Ag5Si3 (C2/m)

Ag5Si3 was derived from Ag5Al3 (C2/m) by replacing Al by Ga, then replacing Ga by Si.

How was it computed?
Structure relaxed by r2SCAN in our DFT code. Relaxed separately: PBEsol (our DFT code) and the machine-learned potential PET-OMAD-S.

Computing times, on virtual CPUs of a shared Intel Xeon server
Method | k-points | One run
r2SCAN (our DFT code) | 14×14×14 | 6 min on 6 CPUs
r2SCAN (VASP) | 14×14×14 | not given
PBEsol (our DFT code) | 14×14×14 | 5.1 min on 2 CPUs
HSE03 (our DFT code) | 11×11×11 | 2.9 min on 16 CPUs
HSE06 (our DFT code) | 11×11×11 | 2.7 min on 16 CPUs
PET-OMAD-S | n/a | under 1 s on 1 CPU
One run is the wall time to compute the 8-atom cell from scratch, at fixed geometry with those k-points, plus any analysis of its bands, orbitals and charges, which differs between methods.

The cell's proportions changed by 58% as it relaxed. A machine-learned potential finds that this structure, once disturbed, distorts and gains at least 24 meV per atom. The density of states is a broadened average over interpolated bands, and can be 20% or more from the value at the Fermi level itself.

Where are the atoms?
The crystal is monoclinic (C2/m). Its primitive cell in POSCAR format:
Ag5Si3
1.0
0 -2.7668 0
-6.3606 1.3834 -1.6813
-2.1034 1.3834 -8.4262
Si Ag
3 5
Direct
0.5 0.5 0.5
0.5963 0.3841 0.8085
0.4037 0.6159 0.1915
0 0 0
0.8488 0.1144 0.5831
0.1512 0.8856 0.4169
0.7253 0.2921 0.1585
0.2747 0.7079 0.8415

What does the calculation predict?
Property | r2SCAN | PBEsol | PET-OMAD-S
Formation energy (eV/atom) | 0.279 | 0.179 | 0.177
Volume per atom (Å³) | 17.31 | 16.71 | 16.64
Bulk modulus (GPa) | n/a | n/a | 102
Density of states at E_F (states/eV per atom) | 0.31 | 0.32 | n/a

It has no band gap in r2SCAN. It has none in HSE03 or HSE06 either.

What is known of its stability?
At 0 K, PET-OMAD-S finds it unstable, with imaginary vibration in a supercell of 64 atoms (down to 84i cm⁻¹). In r2SCAN it is unstable against its elements.